Relaxed structures: Sc5AsSe4

One point defect at a time was put into Sc5AsSe4: Se-on-Sc antisite (site 2 of 3); Se vacancy (site 1 of 2). The perfect cell has 30 atoms. Its lattice was held, and the atoms relaxed.

A neutral Se-on-Sc antisite (site 2 of 3) in Sc5AsSe4 (Immm), 30-atom cell, relaxed in r2SCAN:
30
Lattice="3.8686 5.4526 0 7.7371 -5.4526 0 -1.9343 -2.7263 -9.6728" pbc="T T T"
As 1.952 -0.006 -9.539
Sc 3.828 -5.482 -7.886
Sc 7.698 -5.47 -7.842
Se 0.014 -2.782 -7.777
Se 3.876 -2.764 -7.759
Se 7.711 -2.762 -7.791
Sc 3.937 -0.044 -7.779
Se 5.78 -5.886 -6.065
Sc 1.926 -2.738 -5.892
Se 1.895 -0.088 -5.855
Sc 1.946 2.49 -5.884
Se 5.837 0.009 -5.811
Se 5.838 -3.345 -4.821
Sc 7.573 -5.142 -4.096
Sc 7.932 0.343 -4.117
Sc 3.833 0.084 -3.925
Se 3.859 2.809 -3.899
Se 3.408 -2.526 -3.676
Se 8.225 -2.456 -3.667
Sc 5.821 -2.674 -2.241
Se 1.873 0.048 -1.994
Se 5.828 0.034 -2.041
Se 9.7 0.051 -1.942
Sc 2.06 2.744 -1.694
Sc 5.665 2.741 -1.715
As 3.899 -2.724 -0.089
As 7.681 -2.71 -0.077
Sc 0.024 0.03 -0.001
Sc 3.859 -0.019 -0.02
Sc 7.701 0.007 0

A neutral Se-on-Sc antisite (site 2 of 3) in Sc5AsSe4 (Immm), 30-atom cell, relaxed in PBEsol:
30
Lattice="3.8233 5.3887 0 7.6467 -5.3887 0 -1.9117 -2.6944 -9.5489" pbc="T T T"
As 1.932 -0.003 -9.404
Sc 3.777 -5.414 -7.769
Sc 7.598 -5.412 -7.728
Se 0.012 -2.746 -7.694
Se 7.601 -2.729 -7.667
Sc 3.901 -0.038 -7.665
Se 3.853 -2.731 -7.64
Se 5.705 -5.808 -5.965
Sc 1.892 -2.738 -5.83
Se 1.874 -0.112 -5.782
Sc 1.938 2.443 -5.825
Se 5.77 -0.042 -5.729
Se 5.774 -3.284 -4.79
Sc 7.497 -5.083 -4.031
Sc 7.822 0.349 -4.047
Sc 3.79 0.113 -3.868
Se 3.812 2.806 -3.846
Se 3.383 -2.478 -3.649
Se 8.121 -2.415 -3.636
Sc 5.751 -2.64 -2.211
Se 1.843 0.04 -1.973
Se 5.772 0.038 -2.02
Se 9.58 0.046 -1.926
Sc 2.043 2.701 -1.677
Sc 5.595 2.705 -1.703
As 3.861 -2.687 -0.098
As 7.583 -2.681 -0.08
Sc 7.66 -5.364 -0.002
Sc 3.822 -0.011 -0.024
Sc 7.615 0.01 -0.004

A neutral Se vacancy (site 1 of 2) in Sc5AsSe4 (Immm), 30-atom cell, relaxed in r2SCAN:
29
Lattice="3.8686 5.4526 0 7.7371 -5.4526 0 -1.9343 -2.7263 -9.6728" pbc="T T T"
As 1.927 0.014 -9.659
As 5.81 -0.014 -9.659
As 5.803 -5.453 -9.647
Sc 1.934 -2.726 -9.637
Sc 3.881 -5.459 -7.789
Sc 7.724 -5.446 -7.789
Sc 3.869 0 -7.828
Se -0.019 -2.717 -7.722
Se 3.888 -2.736 -7.722
Se 5.803 -5.453 -5.848
Sc 5.827 -2.758 -5.821
Sc 1.934 -2.726 -5.834
Sc 9.647 -2.694 -5.821
Se 1.93 0.017 -5.815
Se 5.807 -0.017 -5.815
Sc 7.676 -5.46 -3.911
Se 3.885 -2.727 -3.872
Se 7.737 -2.726 -3.858
Sc 3.869 0 -3.886
Sc 7.799 0.007 -3.911
Se 3.852 2.727 -3.872
Se 1.917 0.002 -1.953
Se 5.82 -0.002 -1.953
Se 9.671 0 -1.933
Sc 5.813 -2.734 -1.82
Sc 9.661 -2.718 -1.82
Sc 5.803 2.726 -1.842
Sc 7.744 -5.436 -0.002
Sc 7.73 -0.016 -0.002

A neutral Se vacancy (site 1 of 2) in Sc5AsSe4 (Immm), 30-atom cell, relaxed in PBEsol:
29
Lattice="3.8233 5.3887 0 7.6467 -5.3887 0 -1.9117 -2.6944 -9.5489" pbc="T T T"
As 5.735 -5.389 -9.527
Sc 1.912 -2.694 -9.518
As 1.905 0.014 -9.537
As 5.742 -0.014 -9.537
Sc 3.836 -5.374 -7.682
Sc 7.635 -5.404 -7.682
Sc 3.823 0 -7.711
Se -0.02 -2.689 -7.629
Se 3.843 -2.7 -7.629
Se 5.735 -5.389 -5.774
Sc 1.912 -2.694 -5.758
Sc 5.73 -2.727 -5.721
Sc 9.563 -2.662 -5.721
Se 1.905 0.021 -5.74
Se 5.742 -0.021 -5.74
Sc 7.588 -5.396 -3.855
Sc 7.706 0.007 -3.855
Se 3.833 -2.695 -3.817
Se 7.647 -2.694 -3.814
Sc 3.823 0 -3.83
Se 3.814 2.695 -3.817
Se 1.895 0.003 -1.925
Se 5.752 -0.003 -1.925
Se 9.558 0 -1.899
Sc 5.744 -2.703 -1.821
Sc 9.549 -2.686 -1.821
Sc 5.735 2.694 -1.843
Sc 0.018 0.014 -0.013
Sc 7.629 -0.014 -0.013
